Relaxed structures: HfTi2N2

Films of HfTi2N2 with (010) faces were cut to different thicknesses. Each has the bulk's composition, and bare surfaces. Indices refer to the conventional cell of the ordered crystal (Immm). The in-plane lattice was held at the bulk's, and all atoms relaxed.

The (010) surface of HfTi2N2 (Immm), 4.1 Å film, relaxed in r2SCAN:
10
Lattice="9.6084 0 0 0 3.1166 0 0 0 15.0464" pbc="T T F"
N 3.205 0 6.363
N 6.404 0 6.363
Ti 1.87 1.558 6.559
Hf 4.804 1.558 6.649
Ti 7.738 1.558 6.559
Hf 0 0 8.398
Ti 2.934 0 8.487
Ti 6.674 0 8.487
N 1.6 1.558 8.683
N 8.009 1.558 8.683

The (010) surface of HfTi2N2 (Immm), 4.1 Å film, relaxed in PBEsol:
10
Lattice="9.5312 0 0 0 3.0968 0 0 0 15.0464" pbc="T T F"
N 3.171 0 6.379
N 6.361 0 6.379
Ti 1.851 1.548 6.565
Hf 4.766 1.548 6.644
Ti 7.68 1.548 6.565
Hf 0 0 8.403
Ti 2.914 0 8.481
Ti 6.617 0 8.481
N 1.595 1.548 8.668
N 7.936 1.548 8.668

The (010) surface of HfTi2N2 (Immm), 6.1 Å film, relaxed in r2SCAN:
15
Lattice="9.6084 0 0 0 3.1166 0 0 0 17.0929" pbc="T T F"
N 3.204 0 6.37
N 6.404 0 6.37
Ti 1.878 1.558 6.576
Ti 7.73 1.558 6.576
Hf 4.804 1.558 6.698
Hf 0 0 8.546
Ti 3.042 0 8.546
Ti 6.566 0 8.546
N 1.6 1.558 8.546
N 8.009 1.558 8.546
Hf 4.804 1.558 10.395
Ti 1.878 1.558 10.517
Ti 7.73 1.558 10.517
N 3.204 0 10.723
N 6.404 0 10.723

The (010) surface of HfTi2N2 (Immm), 6.1 Å film, relaxed in PBEsol:
15
Lattice="9.5312 0 0 0 3.0968 0 0 0 17.0929" pbc="T T F"
N 3.177 0 6.385
N 6.354 0 6.385
Ti 1.858 1.548 6.583
Ti 7.673 1.548 6.583
Hf 4.766 1.548 6.699
Hf 0 0 8.546
Ti 3.007 0 8.546
Ti 6.525 0 8.546
N 1.596 1.548 8.546
N 7.935 1.548 8.546
Hf 4.766 1.548 10.394
Ti 1.858 1.548 10.509
Ti 7.673 1.548 10.509
N 3.177 0 10.708
N 6.354 0 10.708

The (010) surface of HfTi2N2 (Immm), 8.2 Å film, relaxed in r2SCAN:
20
Lattice="9.6084 0 0 0 3.1166 0 0 0 19.1393" pbc="T T F"
N 3.197 0 6.396
N 6.411 0 6.396
Ti 1.865 1.558 6.552
Ti 7.743 1.558 6.552
Hf 4.804 1.558 6.721
N 1.578 1.558 8.524
N 8.031 1.558 8.524
Hf 0 0 8.62
Ti 3.009 0 8.571
Ti 6.599 0 8.571
Hf 4.804 1.558 10.52
N 3.226 0 10.615
N 6.382 0 10.615
Ti 1.795 1.558 10.568
Ti 7.813 1.558 10.568
Hf 0 0 12.418
Ti 2.939 0 12.587
Ti 6.67 0 12.587
N 1.607 1.558 12.744
N 8.001 1.558 12.744

The (010) surface of HfTi2N2 (Immm), 8.2 Å film, relaxed in PBEsol:
20
Lattice="9.5312 0 0 0 3.0968 0 0 0 19.1393" pbc="T T F"
N 3.17 0 6.408
N 6.361 0 6.408
Ti 1.848 1.548 6.569
Ti 7.683 1.548 6.569
Hf 4.766 1.548 6.715
N 1.577 1.548 8.532
N 7.954 1.548 8.532
Hf 0 0 8.608
Ti 2.983 0 8.574
Ti 6.548 0 8.574
Hf 4.766 1.548 10.531
N 3.188 0 10.607
N 6.343 0 10.607
Ti 1.782 1.548 10.566
Ti 7.749 1.548 10.566
Hf 0 0 12.424
Ti 2.918 0 12.571
Ti 6.614 0 12.571
N 1.596 1.548 12.731
N 7.936 1.548 12.731
